Relaxed structures: ScAuSi

Films of ScAuSi with (11-20) faces were cut to different thicknesses. Each has the bulk's composition, and bare surfaces. The in-plane lattice was held at the bulk's, and all atoms relaxed.

The (11-20) surface of ScAuSi (P-6m2), 4.2 Å film, relaxed in r2SCAN (VASP):
12
Lattice="6.8792 0 0 0 7.3147 0 0 0 15.1042" pbc="T T F"
Si 2.171 1.25 6.45
Si 4.708 1.25 6.45
Au 1.622 6.053 6.434
Au 5.257 6.053 6.434
Sc 3.44 3.688 6.486
Sc 0 3.65 6.838
Sc 0 7.308 8.266
Sc 3.44 0.03 8.618
Au 1.622 2.395 8.67
Au 5.257 2.395 8.67
Si 2.171 4.908 8.654
Si 4.708 4.908 8.654

The (11-20) surface of ScAuSi (P-6m2), 4.2 Å film, relaxed in PBEsol (VASP):
12
Lattice="6.7458 0 0 0 7.2917 0 0 0 15.1042" pbc="T T F"
Au 1.6 6.04 6.435
Au 5.146 6.04 6.435
Si 2.093 1.253 6.453
Si 4.652 1.253 6.453
Sc 3.373 3.677 6.502
Sc 0 3.613 6.82
Sc 0 7.258 8.284
Sc 3.373 0.031 8.602
Au 1.6 2.395 8.669
Au 5.146 2.395 8.669
Si 2.093 4.898 8.651
Si 4.652 4.898 8.651

The (11-20) surface of ScAuSi (P-6m2), 6.3 Å film, relaxed in r2SCAN (VASP):
18
Lattice="6.8792 0 0 0 7.3147 0 0 0 17.2083" pbc="T T F"
Si 2.154 1.292 6.339
Si 4.725 1.292 6.339
Au 1.778 6.156 6.528
Au 5.101 6.156 6.528
Sc 0 3.596 6.571
Sc 3.44 3.666 6.783
Sc 3.44 0.103 8.604
Au 1.475 2.286 8.604
Au 5.404 2.286 8.604
Si 1.632 4.81 8.604
Si 5.247 4.81 8.604
Sc 0 7.218 8.604
Sc 3.44 3.666 10.425
Sc 0 3.596 10.637
Au 1.778 6.156 10.68
Au 5.101 6.156 10.68
Si 2.154 1.292 10.869
Si 4.725 1.292 10.869

The (11-20) surface of ScAuSi (P-6m2), 6.3 Å film, relaxed in PBEsol (VASP):
18
Lattice="6.7458 0 0 0 7.2917 0 0 0 17.2083" pbc="T T F"
Si 2.089 1.29 6.356
Si 4.657 1.29 6.356
Au 1.733 6.134 6.529
Au 5.013 6.134 6.529
Sc 0 3.598 6.567
Sc 3.373 3.659 6.773
Sc 3.373 0.068 8.604
Au 1.456 2.284 8.604
Au 5.29 2.284 8.604
Si 1.601 4.792 8.604
Si 5.145 4.792 8.604
Sc 0 7.197 8.604
Sc 3.373 3.659 10.435
Sc 0 3.598 10.641
Au 1.733 6.134 10.679
Au 5.013 6.134 10.679
Si 2.089 1.29 10.852
Si 4.657 1.29 10.852

The (11-20) surface of ScAuSi (P-6m2), 8.4 Å film, relaxed in r2SCAN (VASP):
24
Lattice="6.8792 0 0 0 7.3147 0 0 0 19.3124" pbc="T T F"
Si 2.119 1.272 6.436
Si 4.76 1.272 6.436
Sc 0 3.523 6.54
Au 1.48 6.104 6.502
Au 5.399 6.104 6.502
Sc 3.44 3.628 6.585
Sc 0 0.039 8.479
Sc 3.44 0.033 8.564
Si 2.062 4.857 8.58
Si 4.817 4.857 8.58
Au 1.47 2.442 8.685
Au 5.409 2.442 8.685
Au 1.47 6.099 10.627
Au 5.409 6.099 10.627
Si 2.062 1.199 10.732
Si 4.817 1.199 10.732
Sc 3.44 3.691 10.749
Sc 0 3.697 10.833
Sc 3.44 7.285 12.727
Au 1.48 2.447 12.81
Au 5.399 2.447 12.81
Sc 0 7.181 12.772
Si 2.119 4.929 12.877
Si 4.76 4.929 12.877

The (11-20) surface of ScAuSi (P-6m2), 8.4 Å film, relaxed in PBEsol (VASP):
24
Lattice="6.7458 0 0 0 7.2917 0 0 0 19.3124" pbc="T T F"
Si 2.063 1.273 6.442
Si 4.683 1.273 6.442
Sc 0 3.528 6.544
Au 1.482 6.087 6.501
Au 5.263 6.087 6.501
Sc 3.373 3.635 6.577
Sc 0 0.02 8.476
Sc 3.373 0.03 8.578
Si 1.992 4.837 8.583
Si 4.754 4.837 8.583
Au 1.451 2.426 8.678
Au 5.295 2.426 8.678
Au 1.451 6.072 10.634
Au 5.295 6.072 10.634
Si 1.992 1.191 10.729
Si 4.754 1.191 10.729
Sc 3.373 3.676 10.735
Sc 0 3.666 10.837
Sc 3.373 7.281 12.735
Au 1.482 2.441 12.812
Au 5.263 2.441 12.812
Sc 0 7.174 12.769
Si 2.063 4.919 12.871
Si 4.683 4.919 12.871
